Relaxed structures: AuCu2AsSe3S

A uniaxial stress strained AuCu2AsSe3S along [001]. Positive strain is tensile. Indices refer to the conventional cell of the ordered crystal (Cm). The atoms and the rest of the lattice relaxed, so that the only stress is the imposed one.

AuCu2AsSe3S (Cm), relaxed in PBE (VASP):
{"group": "Cm", "cell": {"a": 8.154, "b": 8.003, "c": 5.573, "beta": 90.54}, "sites": [["As", "2a", 0.0103, 0, 0.0094], ["Au", "2a", 0.4622, 0, 0.008], ["Cu", "4b", 0.2565, 0.2489, 0.491], ["S", "2a", 0.248, 0, 0.2918], ["Se", "2a", 0.2521, 0.5, 0.247], ["Se", "4b", 0.0071, 0.2479, 0.731]]}

AuCu2AsSe3S (Cm), -3% uniaxial strain along [001], relaxed in PBE (VASP):
{"group": "Cm", "cell": {"a": 8.273, "b": 8.061, "c": 5.406, "beta": 91.31}, "sites": [["As", "2a", 0.0088, 0, 0.014], ["Au", "2a", 0.4474, 0, 0.9995], ["Cu", "4b", 0.2618, 0.2524, 0.4923], ["S", "2a", 0.2429, 0, 0.2969], ["Se", "2a", 0.2509, 0.5, 0.2401], ["Se", "4b", 0.0132, 0.2486, 0.7324]]}

AuCu2AsSe3S (Cm), -1.5% uniaxial strain along [001], relaxed in PBE (VASP):
{"group": "Cm", "cell": {"a": 8.213, "b": 8.032, "c": 5.49, "beta": 90.96}, "sites": [["As", "2a", 0.0097, 0, 0.0118], ["Au", "2a", 0.4548, 0, 0.0041], ["Cu", "4b", 0.2591, 0.2508, 0.4916], ["S", "2a", 0.2457, 0, 0.2945], ["Se", "2a", 0.2512, 0.5, 0.2433], ["Se", "4b", 0.0102, 0.2481, 0.7315]]}

AuCu2AsSe3S (Cm), +1.5% uniaxial strain along [001], relaxed in PBE (VASP):
{"group": "Cm", "cell": {"a": 8.101, "b": 7.962, "c": 5.657, "beta": 90.14}, "sites": [["As", "2a", 0.0115, 0, 0.0083], ["Au", "2a", 0.4647, 0, 0.0086], ["Cu", "4b", 0.2555, 0.2486, 0.4909], ["S", "2a", 0.2498, 0, 0.2921], ["Se", "2a", 0.2527, 0.5, 0.2478], ["Se", "4b", 0.0052, 0.2479, 0.7307]]}

AuCu2AsSe3S (Cm), +3% uniaxial strain along [001], relaxed in PBE (VASP) (doubtful):
{"group": "Cm", "cell": {"a": 8.047, "b": 7.921, "c": 5.74, "beta": 90.35}, "sites": [["As", "2a", 0.0128, 0, 0.9928], ["Au", "2a", 0.4671, 0, 0.9912], ["Cu", "4b", 0.2545, 0.2483, 0.5094], ["S", "2a", 0.252, 0, 0.7068], ["Se", "2a", 0.2532, 0.5, 0.7517], ["Se", "4b", 0.003, 0.2477, 0.2694]]}

AuCu2AsSe3S (Cm), +3% uniaxial strain along [001], other dimensions held, relaxed in PBE (VASP):
{"group": "Cm", "cell": {"a": 8.154, "b": 8.002, "c": 5.74, "beta": 90.59}, "sites": [["As", "2a", 0.0088, 0, 0.0058], ["Au", "2a", 0.4727, 0, 0.014], ["Cu", "4b", 0.2532, 0.2447, 0.4906], ["S", "2a", 0.2507, 0, 0.2834], ["Se", "2a", 0.2533, 0.5, 0.2537], ["Se", "4b", 0.004, 0.2482, 0.731]]}
